Relaxed structures: TaOS

In TaOS at 8 GPa, every Ta atom was replaced by V or Nb. Each began in the structure of TaOS, and the atoms and the lattice relaxed at 8 GPa within its symmetry.

VOS (Cmmm), at 8 GPa, spin-polarized, relaxed in PBE (VASP):
{"group": "Cmmm", "cell": {"a": 6.413, "b": 8.253, "c": 2.88}, "sites": [["O", "4h", 0.199, 0, 0.5], ["S", "4i", 0, 0.285, 0], ["V", "2a", 0, 0, 0], ["V", "2c", 0, 0.5, 0.5]]}

NbOS (Cmmm), at 8 GPa, relaxed in PBE (VASP):
{"group": "Cmmm", "cell": {"a": 6.67, "b": 8.488, "c": 3.166}, "sites": [["Nb", "2a", 0, 0, 0], ["Nb", "2c", 0, 0.5, 0.5], ["O", "4h", 0.1902, 0, 0.5], ["S", "4i", 0, 0.2853, 0]]}
